Relaxed structures: Au2GaTe3

Films of Au2GaTe3 with (010) faces were cut to different thicknesses. Each has the bulk's composition, and bare surfaces. Indices refer to the conventional cell of the ordered crystal (Cc). On the cubic axes of the simpler crystal in which Ga and Au aren't told apart, (010) is of the type {110}. The in-plane lattice was held at the bulk's, and all atoms relaxed.

The (010) surface of Au2GaTe3 (Cc), 6.6 Å film, relaxed in r2SCAN:
12
Lattice="7.5562 0.025 0 -2.5259 7.1785 0 0 0 17.4763" pbc="T T F"
Te 0.036 2.755 6.256
Te 2.537 6.343 6.256
Ga 2.185 3.921 7.173
Au 7.225 0.344 7.5
Te 4.002 2.632 8.51
Au -0.814 3.365 8.737
Au 1.701 6.966 8.739
Te -1.039 6.208 8.967
Au 2.184 3.921 9.977
Ga 7.226 0.344 10.303
Te 0.022 2.741 11.221
Te 2.551 6.356 11.221

The (010) surface of Au2GaTe3 (Cc), 6.6 Å film, relaxed in PBEsol:
12
Lattice="7.5151 0.0136 0 -2.5228 7.135 0 0 0 17.4763" pbc="T T F"
Te 0.03 2.735 6.266
Te 2.525 6.297 6.254
Ga 2.183 3.885 7.211
Au 7.114 0.383 7.559
Te 4.001 2.587 8.565
Au -0.793 3.321 8.745
Au 1.703 6.896 8.731
Te -1.018 6.148 8.911
Au 2.095 3.944 9.918
Ga 7.202 0.324 10.265
Te 0.029 2.723 11.222
Te 2.527 6.31 11.21

The (010) surface of Au2GaTe3 (Cc), 13.1 Å film, relaxed in r2SCAN:
24
Lattice="7.5562 0.025 0 -2.5259 7.1785 0 0 0 24.0503" pbc="T T F"
Te 2.449 6.252 6.233
Te 0.099 2.72 6.301
Au 7.174 0.247 7.094
Ga 2.224 3.878 7.18
Au -1.073 3.668 8.505
Au 1.361 7.173 8.52
Te 3.93 2.717 8.765
Te -1.208 6.35 8.843
Te 0.018 2.779 10.888
Au 2.572 3.592 10.906
Te 2.614 6.374 10.912
Ga 0.101 0.118 10.979
Ga 3.879 0.131 13.071
Au -1.206 3.58 13.144
Te -1.164 6.361 13.139
Te 3.796 2.792 13.162
Te 2.57 6.363 15.207
Te 0.152 2.705 15.285
Au 2.705 3.681 15.545
Au -2.417 7.16 15.53
Ga 6.002 3.89 16.871
Au 3.396 0.234 16.956
Te 3.877 2.733 17.75
Te -1.329 6.24 17.818

The (010) surface of Au2GaTe3 (Cc), 13.1 Å film, relaxed in PBEsol:
24
Lattice="7.5151 0.0136 0 -2.5228 7.135 0 0 0 24.0503" pbc="T T F"
Te 2.428 6.205 6.29
Te 0.088 2.704 6.357
Au 7.121 0.249 7.152
Ga 2.194 3.852 7.294
Au -1.07 3.651 8.546
Au 1.361 7.104 8.57
Te 3.935 2.667 8.823
Te -1.2 6.311 8.855
Te 0.002 2.78 10.909
Au 2.54 3.58 10.894
Te 2.583 6.313 10.913
Ga 0.1 0.122 10.982
Ga 3.857 0.129 13.068
Te 3.76 2.787 13.141
Te -1.175 6.306 13.137
Au -1.218 3.573 13.156
Te 0.178 2.66 15.227
Te 2.558 6.318 15.195
Au 2.687 3.658 15.504
Au -2.396 7.097 15.481
Ga 5.952 3.859 16.757
Au 3.363 0.242 16.899
Te 3.846 2.711 17.693
Te -1.329 6.198 17.76

The (010) surface of Au2GaTe3 (Cc), 19.7 Å film, relaxed in r2SCAN:
36
Lattice="7.5562 0.025 0 -2.5259 7.1785 0 0 0 30.6242" pbc="T T F"
Te 0.112 2.766 6.211
Te 2.492 6.272 6.238
Au 7.217 0.317 7.062
Ga 2.238 3.88 7.147
Au -1.068 3.641 8.445
Au 1.311 7.143 8.484
Te 3.931 2.699 8.717
Te -1.245 6.323 8.82
Au 2.573 3.637 10.828
Ga 0.072 0.114 10.948
Te 0.028 2.76 10.854
Te 2.577 6.39 10.93
Ga 3.838 0.145 13.094
Te 3.742 2.785 13.127
Au 6.308 3.556 13.067
Te -1.188 6.326 13.108
Au 0.001 0.085 15.265
Te -0.021 2.787 15.341
Te 2.494 6.389 15.283
Au 2.516 3.687 15.359
Te 3.853 2.75 17.516
Ga -1.203 3.722 17.531
Te -1.299 6.361 17.497
Au 1.267 7.133 17.558
Te 0.062 2.789 19.694
Ga 2.587 3.716 19.676
Au 0.058 0.035 19.796
Te 2.543 6.361 19.77
Te 3.796 2.746 21.804
Te -1.11 6.276 21.907
Au -1.204 3.542 22.14
Au 3.973 0.064 22.179
Ga 7.279 0.304 23.478
Au 2.176 3.893 23.563
Te -0.023 2.67 24.387
Te 2.627 6.368 24.413

The (010) surface of Au2GaTe3 (Cc), 19.7 Å film, relaxed in PBEsol:
36
Lattice="7.5151 0.0136 0 -2.5228 7.135 0 0 0 30.6242" pbc="T T F"
Te 0.109 2.739 6.294
Te 2.46 6.22 6.337
Au 7.157 0.308 7.143
Ga 2.205 3.848 7.3
Au -1.047 3.62 8.514
Au 1.315 7.076 8.586
Te 3.948 2.649 8.802
Te -1.237 6.28 8.857
Au 2.549 3.615 10.841
Te 0.019 2.756 10.896
Ga 0.074 0.112 10.978
Te 2.545 6.329 10.965
Ga 3.813 0.145 13.122
Te 3.71 2.782 13.133
Au 6.256 3.556 13.085
Te -1.205 6.28 13.145
Au -0.003 0.09 15.276
Te -0.022 2.768 15.319
Au 2.493 3.664 15.349
Te 2.474 6.342 15.305
Te 3.814 2.72 17.479
Ga -1.206 3.705 17.502
Te -1.309 6.343 17.491
Au 1.237 7.117 17.54
Ga 2.57 3.686 19.646
Te 0.049 2.755 19.659
Te 2.515 6.33 19.728
Au 0.053 0.04 19.783
Te 3.782 2.719 21.767
Te -1.071 6.21 21.822
Au -1.181 3.502 22.038
Au 3.972 0.059 22.11
Ga 7.224 0.288 23.324
Au 2.138 3.869 23.482
Te -0.036 2.646 24.287
Te 2.605 6.313 24.331
